Relaxed structures: MgYCu2

Hydrostatic pressure was applied to MgYCu2. The atoms and the lattice relaxed at each pressure.

MgYCu2 (P63/mmc), at 5 GPa, relaxed in r2SCAN (VASP):
{"group": "P6_3/mmc", "cell": {"a": 4.429, "c": 8.224}, "sites": [["Cu", "4f", "1/3", "2/3", 0.5889], ["Mg", "2a", 0, 0, 0], ["Y", "2c", "1/3", "2/3", 0.25]]}

MgYCu2 (P63/mmc), at 5 GPa, relaxed in PBEsol (VASP):
{"group": "P6_3/mmc", "cell": {"a": 4.407, "c": 8.124}, "sites": [["Cu", "4f", "1/3", "2/3", 0.5897], ["Mg", "2a", 0, 0, 0], ["Y", "2c", "1/3", "2/3", 0.25]]}

MgYCu2 (P63/mmc), at 10 GPa, relaxed in r2SCAN (VASP):
{"group": "P6_3/mmc", "cell": {"a": 4.359, "c": 8.098}, "sites": [["Cu", "4f", "1/3", "2/3", 0.5887], ["Mg", "2a", 0, 0, 0], ["Y", "2c", "1/3", "2/3", 0.25]]}

MgYCu2 (P63/mmc), at 10 GPa, relaxed in PBEsol (VASP):
{"group": "P6_3/mmc", "cell": {"a": 4.338, "c": 8.003}, "sites": [["Cu", "4f", "1/3", "2/3", 0.5895], ["Mg", "2a", 0, 0, 0], ["Y", "2c", "1/3", "2/3", 0.25]]}

MgYCu2 (P63/mmc), at 20 GPa, relaxed in r2SCAN (VASP):
{"group": "P6_3/mmc", "cell": {"a": 4.251, "c": 7.895}, "sites": [["Cu", "4f", "1/3", "2/3", 0.5885], ["Mg", "2a", 0, 0, 0], ["Y", "2c", "1/3", "2/3", 0.25]]}

MgYCu2 (P63/mmc), at 20 GPa, relaxed in PBEsol (VASP):
{"group": "P6_3/mmc", "cell": {"a": 4.232, "c": 7.81}, "sites": [["Cu", "4f", "1/3", "2/3", 0.5892], ["Mg", "2a", 0, 0, 0], ["Y", "2c", "1/3", "2/3", 0.25]]}
